Crystal record: TaNbSn (I4mm)

The starting structure is a calculated one from the Alexandria database (agm001832821).

How was it computed?
Our DFT code relaxed the cell in r2SCAN, with our DFT code's soft PAW datasets, plane waves to 500 eV, Gaussian smearing of 0.1 eV. A copy was also relaxed with PBEsol (our DFT code).

Computing times, on virtual CPUs of a shared Intel Xeon server
Method | k-points | One run
r2SCAN (our DFT code) | 12×12×12 | 96 s on 1 CPU
PBEsol (our DFT code) | 12×12×12 | 65 s on 1 CPU
r2SCAN+SOC (our DFT code) | 12×12×12 | 3.6 min on 1 CPU
HSE06 (our DFT code) | 10×10×10 | 1.8 min on 4 CPUs
HSE12s (our DFT code) | 10×10×10 | 98 s on 4 CPUs
RPA@r2SCAN (VASP) | n/a | not given
PBEsol+DMFT (w2dynamics) | 16×16×16 | not given
One run is the wall time to compute the 3-atom cell from scratch, at fixed geometry with those k-points, plus any analysis of its bands, orbitals and charges, which differs between methods. The RPA's time for a cell covers about twenty starts of its program, on the primitive cell and several k-meshes, which count as one run. DMFT's k-points and times are for primitive cells, which can have fewer atoms, and one run covers its bands and all the iterations of its loop.

The plasma energy is the unscreened one, from the bands' slopes on the Fermi surface, which was sampled on a fine grid of its own, and not on the k-mesh. It is not the plasmon's energy, which is shifted by transitions between bands. Among metals that have been measured, Drude fits to optical data mostly come within 10% of such values for simple and noble metals. They are up to about 40% lower for transition metals and their compounds, and lower still for strongly correlated ones. The mean over directions is a root mean square. Spin-orbit coupling can matter with Ta: in tests on metals with 5d elements, it lowered the plasma energy by 5% typically and 17% at most. The resistivity is only the part that phonons cause in a perfect, ordered crystal, by the Boltzmann equation with harmonic phonons and no thermal expansion. In tests, half of 74 compounds measured 1.1 to 2 times r2SCAN's value, or 1.2 to 2.1 times PBEsol's, in part from their defects. A quarter measured more, carbides often several times as much, and a few about a third less than was computed. Spin-orbit coupling is left out, and can matter with Ta: in tests with Ta, W, Re, Ir and Pt, leaving it out put the resistivity 4 to 36% low. The mean over directions is the inverse of the mean conductivity, and is near a polycrystal's value.

Where are the atoms?
The crystal is tetragonal (I4mm). Its primitive cell in POSCAR format:
TaNbSn
1.0
0 -3.546 0
-3.546 0 0
1.773 -1.773 -4.5449
Nb Sn Ta
1 1 1
Direct
0.3477 0.6523 0.3045
0.6744 0.3256 0.6512
0.0006 0.9994 0.9987

What does the calculation predict?
Property | Method and value
Formation energy (eV/atom) | r2SCAN gives −0.114, PBEsol gives −0.133
Volume per atom (Å³) | r2SCAN gives 19.05, PBEsol gives 18.67
Resistivity from phonons at 300 K (mean over directions), in μΩ cm | r2SCAN gives 20.6, PBEsol gives 21.9
Drude plasma energy (mean over directions), in eV | r2SCAN gives 4.08, PBEsol gives 4.13

It has no band gap in r2SCAN, and the states at the Fermi level are mainly Nb d and Ta d. It has none in HSE06 or HSE12s either. Dynamical mean-field theory (PBEsol+DMFT in w2dynamics; U = 3 eV and J = 0.48 eV on Nb d) describes the paramagnet at 600 K. Such results depend on U and J. The paramagnet is a Fermi liquid. It has a mass enhancement of 1.1 and no large unscreened d moment.

What is known of its stability?
At 0 K, r2SCAN finds no imaginary vibration in a supercell of 192 atoms. The RPA's numerical error is about 5 meV per atom in a crystal with a clear gap and 15 in one without, or at times three times that, so it doesn't resolve smaller differences. In RPA@r2SCAN (VASP), at the r2SCAN geometry, this crystal's formation energy from the elements is −0.176 eV/atom.